Relaxed structures: Pb2HfSnO6

Biaxial strain was applied to Pb2HfSnO6 in the (010) plane. Positive strain is tensile. Indices refer to the conventional cell of the ordered crystal (Pmm2). The atoms and the rest of the lattice relaxed, so that the only stress is the imposed one.

Pb2HfSnO6 (Pmm2), -2% biaxial strain in the (010) plane, relaxed in r2SCAN (VASP):
{"group": "Pmm2", "cell": {"a": 4.033, "b": 5.879, "c": 5.752}, "sites": [["Hf", "1c", 0.5, 0, 0.5095], ["O", "1a", 0, 0, 0.5481], ["O", "1b", 0, 0.5, 0.0532], ["O", "2h", 0.5, 0.2362, 0.7888], ["O", "2h", 0.5, 0.2643, 0.2868], ["Pb", "1a", 0, 0, 0.9677], ["Pb", "1b", 0, 0.5, 0.4709], ["Sn", "1d", 0.5, 0.5, 0.0134]]}

Pb2HfSnO6 (Pmm2), -2% biaxial strain in the (010) plane, relaxed in PBE (VASP):
{"group": "Pmm2", "cell": {"a": 4.076, "b": 5.927, "c": 5.82}, "sites": [["Hf", "1c", 0.5, 0, 0.5101], ["O", "1a", 0, 0, 0.5467], ["O", "1b", 0, 0.5, 0.0549], ["O", "2h", 0.5, 0.2358, 0.7891], ["O", "2h", 0.5, 0.2635, 0.2877], ["Pb", "1a", 0, 0, 0.9663], ["Pb", "1b", 0, 0.5, 0.4691], ["Sn", "1d", 0.5, 0.5, 0.0134]]}

Pb2HfSnO6 (Pmm2), -1% biaxial strain in the (010) plane, relaxed in r2SCAN (VASP):
{"group": "Pmm2", "cell": {"a": 4.075, "b": 5.834, "c": 5.81}, "sites": [["Hf", "1c", 0.5, 0, 0.5115], ["O", "1a", 0, 0, 0.5476], ["O", "1b", 0, 0.5, 0.0542], ["O", "2h", 0.5, 0.2366, 0.7895], ["O", "2h", 0.5, 0.2638, 0.2875], ["Pb", "1a", 0, 0, 0.9643], ["Pb", "1b", 0, 0.5, 0.4673], ["Sn", "1d", 0.5, 0.5, 0.0152]]}

Pb2HfSnO6 (Pmm2), -1% biaxial strain in the (010) plane, relaxed in PBE (VASP):
{"group": "Pmm2", "cell": {"a": 4.118, "b": 5.883, "c": 5.88}, "sites": [["Hf", "1c", 0.5, 0, 0.5119], ["O", "1a", 0, 0, 0.5466], ["O", "1b", 0, 0.5, 0.0559], ["O", "2h", 0.5, 0.2361, 0.7898], ["O", "2h", 0.5, 0.263, 0.2885], ["Pb", "1a", 0, 0, 0.9625], ["Pb", "1b", 0, 0.5, 0.4654], ["Sn", "1d", 0.5, 0.5, 0.0152]]}

Pb2HfSnO6 (Pmm2), +1% biaxial strain in the (010) plane, relaxed in r2SCAN (VASP):
{"group": "Pmm2", "cell": {"a": 4.157, "b": 5.749, "c": 5.928}, "sites": [["Hf", "1c", 0.5, 0, 0.5148], ["O", "1a", 0, 0, 0.548], ["O", "1b", 0, 0.5, 0.0564], ["O", "2h", 0.5, 0.2374, 0.791], ["O", "2h", 0.5, 0.2627, 0.289], ["Pb", "1a", 0, 0, 0.9567], ["Pb", "1b", 0, 0.5, 0.4597], ["Sn", "1d", 0.5, 0.5, 0.0184]]}

Pb2HfSnO6 (Pmm2), +1% biaxial strain in the (010) plane, relaxed in PBE (VASP):
{"group": "Pmm2", "cell": {"a": 4.201, "b": 5.799, "c": 5.999}, "sites": [["Hf", "1c", 0.5, 0, 0.515], ["O", "1a", 0, 0, 0.5472], ["O", "1b", 0, 0.5, 0.0579], ["O", "2h", 0.5, 0.2368, 0.7913], ["O", "2h", 0.5, 0.2621, 0.2905], ["Pb", "1a", 0, 0, 0.9542], ["Pb", "1b", 0, 0.5, 0.4577], ["Sn", "1d", 0.5, 0.5, 0.0185]]}

Pb2HfSnO6 (Pmm2), +2% biaxial strain in the (010) plane, relaxed in r2SCAN (VASP):
{"group": "Pmm2", "cell": {"a": 4.198, "b": 5.708, "c": 5.986}, "sites": [["Hf", "1c", 0.5, 0, 0.5163], ["O", "1a", 0, 0, 0.5484], ["O", "1b", 0, 0.5, 0.0575], ["O", "2h", 0.5, 0.2377, 0.7918], ["O", "2h", 0.5, 0.2623, 0.29], ["Pb", "1a", 0, 0, 0.9525], ["Pb", "1b", 0, 0.5, 0.4557], ["Sn", "1d", 0.5, 0.5, 0.02]]}

Pb2HfSnO6 (Pmm2), +2% biaxial strain in the (010) plane, relaxed in PBE (VASP):
{"group": "Pmm2", "cell": {"a": 4.242, "b": 5.758, "c": 6.058}, "sites": [["Hf", "1c", 0.5, 0, 0.5164], ["O", "1a", 0, 0, 0.5478], ["O", "1b", 0, 0.5, 0.0589], ["O", "2h", 0.5, 0.2371, 0.7921], ["O", "2h", 0.5, 0.2618, 0.2916], ["Pb", "1a", 0, 0, 0.9498], ["Pb", "1b", 0, 0.5, 0.4538], ["Sn", "1d", 0.5, 0.5, 0.02]]}

Pb2HfSnO6 (Pmm2), +2% biaxial strain in the (010) plane, other dimensions held, relaxed in r2SCAN (VASP):
{"group": "Pmm2", "cell": {"a": 4.198, "b": 5.791, "c": 5.986}, "sites": [["Hf", "1c", 0.5, 0, 0.515], ["O", "1a", 0, 0, 0.5486], ["O", "1b", 0, 0.5, 0.0581], ["O", "2h", 0.5, 0.2369, 0.7927], ["O", "2h", 0.5, 0.2628, 0.291], ["Pb", "1a", 0, 0, 0.9513], ["Pb", "1b", 0, 0.5, 0.4547], ["Sn", "1d", 0.5, 0.5, 0.019]]}

Pb2HfSnO6 (Pmm2), +2% biaxial strain in the (010) plane, other dimensions held, relaxed in PBE (VASP):
{"group": "Pmm2", "cell": {"a": 4.242, "b": 5.84, "c": 6.058}, "sites": [["Hf", "1c", 0.5, 0, 0.515], ["O", "1a", 0, 0, 0.5478], ["O", "1b", 0, 0.5, 0.0594], ["O", "2h", 0.5, 0.2362, 0.7931], ["O", "2h", 0.5, 0.2622, 0.2927], ["Pb", "1a", 0, 0, 0.9486], ["Pb", "1b", 0, 0.5, 0.4528], ["Sn", "1d", 0.5, 0.5, 0.0189]]}
